Monoclinic Sc3HfO from first principles

This crystal was built from Sc3ZrO (Cm) by replacing Zr by Hf.

How was it computed?
The geometry is from r2SCAN (500 eV cutoff) under symmetry constraints. Values from the hybrid HSE06, PBEsol and the machine-learned potential MACE-MPA-0 follow a separate relaxation.

Computing times, on virtual CPUs of a shared AMD EPYC server
Method | k-points | One run
r2SCAN | 6×6×6 | 2.9 min on 1 CPU
PBEsol | 6×6×6 | 1.9 min on 1 CPU
HSE06 | 6×6×6 | 4.4 min on 8 CPUs
MACE-MPA-0 | n/a | under 1 s on 1 CPU
One run is the wall time to compute the 10-atom cell from scratch, at fixed geometry with those k-points, plus any analysis of its bands, orbitals and charges, which differs between methods.

HSE06 tends to make a metal's bands too wide and its moments too large, so a GGA is often nearer to measurement. The density of states is a broadened average over interpolated bands, and can be 20% or more from the value at the Fermi level itself.

Where are the atoms?
The crystal is monoclinic (Cm). Its primitive cell in POSCAR format:
Sc3HfO
1.0
5.1458 -3.2365 0.002
5.1458 3.2365 0.002
-0.0048 0 5.6745
O Sc Hf
2 6 2
Direct
0.1307 0.1307 0.3088
0.8712 0.8712 0.3165
0.9985 0.9985 0.0054
0.245 0.245 0.6354
0.7541 0.2519 0.4662
0.2519 0.7541 0.4662
0.998 0.5043 0.1585
0.5043 0.998 0.1585
0.5042 0.5042 0.9543
0.7528 0.7528 0.6454

What does the calculation predict?
Property | r2SCAN | HSE06 | PBEsol | MACE-MPA-0
Formation energy (eV/atom) | −1.255 | −1.204 | −1.207 | −1.225
Volume per atom (Å³) | 18.90 | 19.08 | 18.23 | 18.90
Bulk modulus (GPa) | 93 | n/a | 94 | 96
Density of states within 0.4 eV of E_F (states/eV per atom) | 0.97 | 0.69 | 1.03 | n/a
Shear modulus (GPa) | 52 | n/a | 54 | 50
Debye temperature from elasticity (K) | 372 | n/a | 377 | 367

It has no band gap in r2SCAN, and the states at the Fermi level are mainly Sc d and Hf d. It has none in HSE06 either.

What is known of its stability?
At 0 K, PBEsol finds no imaginary vibration at the zone centre.